Relaxed structures: PdZn3

One point defect at a time was put into PdZn3: Zn vacancy (site 1 of 2); Pd vacancy; Zn-on-Pd antisite. The perfect cell has 36 atoms. Its lattice was held, and the atoms relaxed.

PdZn3 (I4/mmm), relaxed in r2SCAN:
{"group": "I4/mmm", "cell": {"a": 3.712, "c": 8.055}, "sites": [["Pd", "2a", 0, 0, 0], ["Zn", "2b", 0, 0, 0.5], ["Zn", "4d", 0, 0.5, 0.25]]}

PdZn3 (I4/mmm), relaxed in PBEsol:
{"group": "I4/mmm", "cell": {"a": 3.697, "c": 7.999}, "sites": [["Pd", "2a", 0, 0, 0], ["Zn", "2b", 0, 0, 0.5], ["Zn", "4d", 0, 0.5, 0.25]]}

PdZn3 (I4/mmm), relaxed in r2SCAN+D3(BJ):
{"group": "I4/mmm", "cell": {"a": 3.688, "c": 7.991}, "sites": [["Pd", "2a", 0, 0, 0], ["Zn", "2b", 0, 0, 0.5], ["Zn", "4d", 0, 0.5, 0.25]]}

A neutral Zn vacancy (site 1 of 2) in PdZn3 (I4/mmm), 36-atom cell, relaxed in r2SCAN:
{"group": "I4/mmm", "cell": {"a": 11.136, "c": 8.055}, "sites": [["Pd", "2a", 0, 0, 0], ["Pd", "8h", 0.1695, 0.1695, 0.5], ["Pd", "8i", 0, 0.3326, 0], ["Zn", "4d", 0, 0.5, 0.25], ["Zn", "8h", 0.1649, 0.1649, 0], ["Zn", "8j", 0, 0.3323, 0.5], ["Zn", "16k", 0.1662, 0.3338, 0.25], ["Zn", "16n", 0, 0.1638, 0.2592]]}

A neutral Zn vacancy (site 1 of 2) in PdZn3 (I4/mmm), 36-atom cell, relaxed in PBEsol:
{"group": "I4/mmm", "cell": {"a": 11.092, "c": 7.999}, "sites": [["Pd", "2a", 0, 0, 0], ["Pd", "8h", 0.1692, 0.1692, 0.5], ["Pd", "8i", 0, 0.3326, 0], ["Zn", "4d", 0, 0.5, 0.25], ["Zn", "8h", 0.1649, 0.1649, 0], ["Zn", "8j", 0, 0.3325, 0.5], ["Zn", "16k", 0.1663, 0.3337, 0.25], ["Zn", "16n", 0, 0.1636, 0.2593]]}

A neutral Zn vacancy (site 1 of 2) in PdZn3 (I4/mmm), 36-atom cell, relaxed in r2SCAN+D3(BJ):
{"group": "I4/mmm", "cell": {"a": 11.064, "c": 7.991}, "sites": [["Pd", "2a", 0, 0, 0], ["Pd", "8h", 0.1681, 0.1681, 0.5], ["Pd", "8i", 0, 0.3326, 0], ["Zn", "4d", 0, 0.5, 0.25], ["Zn", "8h", 0.1655, 0.1655, 0], ["Zn", "8j", 0, 0.3323, 0.5], ["Zn", "16k", 0.1663, 0.3337, 0.25], ["Zn", "16n", 0, 0.1638, 0.2582]]}

A neutral Pd vacancy in PdZn3 (I4/mmm), 36-atom cell, relaxed in r2SCAN:
{"group": "I4/mmm", "cell": {"a": 11.136, "c": 8.055}, "sites": [["Pd", "8h", 0.1723, 0.1723, 0.5], ["Pd", "8i", 0, 0.3262, 0], ["Zn", "2b", 0, 0, 0.5], ["Zn", "4d", 0, 0.5, 0.25], ["Zn", "8h", 0.1545, 0.1545, 0], ["Zn", "8j", 0, 0.3375, 0.5], ["Zn", "16k", 0.1666, 0.3334, 0.25], ["Zn", "16n", 0, 0.1662, 0.2586]]}

A neutral Pd vacancy in PdZn3 (I4/mmm), 36-atom cell, relaxed in PBEsol:
{"group": "I4/mmm", "cell": {"a": 11.092, "c": 7.999}, "sites": [["Pd", "8h", 0.1721, 0.1721, 0.5], ["Pd", "8i", 0, 0.3268, 0], ["Zn", "2b", 0, 0, 0.5], ["Zn", "4d", 0, 0.5, 0.25], ["Zn", "8h", 0.1544, 0.1544, 0], ["Zn", "8j", 0, 0.3373, 0.5], ["Zn", "16k", 0.1666, 0.3334, 0.25], ["Zn", "16n", 0, 0.1661, 0.2583]]}

A neutral Pd vacancy in PdZn3 (I4/mmm), 36-atom cell, relaxed in r2SCAN+D3(BJ):
{"group": "I4/mmm", "cell": {"a": 11.064, "c": 7.991}, "sites": [["Pd", "8h", 0.1725, 0.1725, 0.5], ["Pd", "8i", 0, 0.3266, 0], ["Zn", "2b", 0, 0, 0.5], ["Zn", "4d", 0, 0.5, 0.25], ["Zn", "8h", 0.1535, 0.1535, 0], ["Zn", "8j", 0, 0.3373, 0.5], ["Zn", "16k", 0.1666, 0.3334, 0.25], ["Zn", "16n", 0, 0.1659, 0.2582]]}

A neutral Zn-on-Pd antisite in PdZn3 (I4/mmm), 36-atom cell, relaxed in r2SCAN:
{"group": "I4/mmm", "cell": {"a": 11.136, "c": 8.055}, "sites": [["Pd", "8h", 0.165, 0.165, 0.5], ["Pd", "8i", 0, 0.3334, 0], ["Zn", "2a", 0, 0, 0], ["Zn", "2b", 0, 0, 0.5], ["Zn", "4d", 0, 0.5, 0.25], ["Zn", "8h", 0.1689, 0.1689, 0], ["Zn", "8j", 0, 0.3342, 0.5], ["Zn", "16k", 0.1664, 0.3336, 0.25], ["Zn", "16n", 0, 0.1678, 0.2503]]}

A neutral Zn-on-Pd antisite in PdZn3 (I4/mmm), 36-atom cell, relaxed in PBEsol:
{"group": "I4/mmm", "cell": {"a": 11.092, "c": 7.999}, "sites": [["Pd", "8h", 0.1651, 0.1651, 0.5], ["Pd", "8i", 0, 0.3332, 0], ["Zn", "2a", 0, 0, 0], ["Zn", "2b", 0, 0, 0.5], ["Zn", "4d", 0, 0.5, 0.25], ["Zn", "8h", 0.1688, 0.1688, 0], ["Zn", "8j", 0, 0.3342, 0.5], ["Zn", "16k", 0.1664, 0.3336, 0.25], ["Zn", "16n", 0, 0.1678, 0.2505]]}

A neutral Zn-on-Pd antisite in PdZn3 (I4/mmm), 36-atom cell, relaxed in r2SCAN+D3(BJ):
{"group": "I4/mmm", "cell": {"a": 11.064, "c": 7.991}, "sites": [["Pd", "8h", 0.1652, 0.1652, 0.5], ["Pd", "8i", 0, 0.3336, 0], ["Zn", "2a", 0, 0, 0], ["Zn", "2b", 0, 0, 0.5], ["Zn", "4d", 0, 0.5, 0.25], ["Zn", "8h", 0.1685, 0.1685, 0], ["Zn", "8j", 0, 0.334, 0.5], ["Zn", "16k", 0.1665, 0.3335, 0.25], ["Zn", "16n", 0, 0.1676, 0.25]]}
